Tetragonal SrMgMnPt2 from first principles

This crystal was derived from SrMgTiPt2 (I-4m2) by replacing Ti by Mn.

The geometry is from r2SCAN (our DFT code, 500 eV cutoff) under symmetry constraints. Values from the hybrid HSE06 (our DFT code) and PBEsol (our DFT code) follow a separate relaxation.

Computing times, on virtual CPUs of a shared AMD EPYC server
Method | k-points | One run
r2SCAN (our DFT code) | 9×9×9 | 2.3 min on 1 CPU
PBEsol (our DFT code) | 9×9×9 | 79 s on 1 CPU
r2SCAN+rVV10 (VASP) | 9×9×9 | not given
HSE06 (our DFT code) | 7×7×7 | 48 s on 8 CPUs
PBEsol+DMFT (w2dynamics) | 10×10×10 | not given
One run is the wall time to compute the 5-atom cell from scratch, at fixed geometry with those k-points, plus any analysis of its bands, orbitals and charges, which differs between methods. DMFT's k-points and times are for primitive cells, which can have fewer atoms, and one run covers its bands and all the iterations of its loop.

The formation energy's elemental references include antiferromagnetic fcc Mn. HSE06 tends to make a metal's bands too wide and its moments too large, so a GGA is often nearer to measurement. The density of states is a broadened average over interpolated bands, and can be 20% or more from the value at the Fermi level itself. Bulk SrMgMnPt2 was computed with parallel spins. At its relaxed geometry under PBEsol, the lower of two antiparallel starts ends about 50 meV per magnetic atom lower, so the moment, gap and stability given are not the ground state's.

The crystal is tetragonal (I-4m2). Its primitive cell in JSON:
{"lattice_angstrom": [[0.0, -4.2372, 0.0], [-4.2372, 0.0, 0.0], [2.1186, -2.1186, -5.8389]], "species": ["Mg", "Mn", "Sr", "Pt", "Pt"], "fractional": [[0.25, 0.25, 0.5], [0.75, 0.75, 0.5], [0.0, 0.0, 0.0], [0.3864, 0.6136, 0.2271], [0.6136, 0.3864, 0.7729]]}

At 0 K, r2SCAN finds no imaginary vibration at the zone centre.

Property | r2SCAN | HSE06 | PBEsol
Formation energy (eV/atom) | −0.780 | −0.793 | −0.501
Spin moment per atom (μB) | 0.90 | 0.95 | 0.85
Volume per atom (Å³) | 20.97 | 21.42 | 20.22
Bulk modulus (GPa) | n/a | 77 | 87
Density of states at E_F (states/eV per atom) | 0.35 | 0.32 | 0.38
Shear modulus (GPa) | n/a | 31 | 33

It has no band gap in r2SCAN. It has none in HSE06 either. Dynamical mean-field theory (PBEsol+DMFT in w2dynamics; U = 6 eV and J = 0.76 eV on Mn d) describes the paramagnet at 600 K. Such results depend on U and J. The paramagnet is a metal whose carriers scatter strongly off the large moments of Mn, so no mass enhancement is given. It has unscreened d moments of up to 3.9 μB.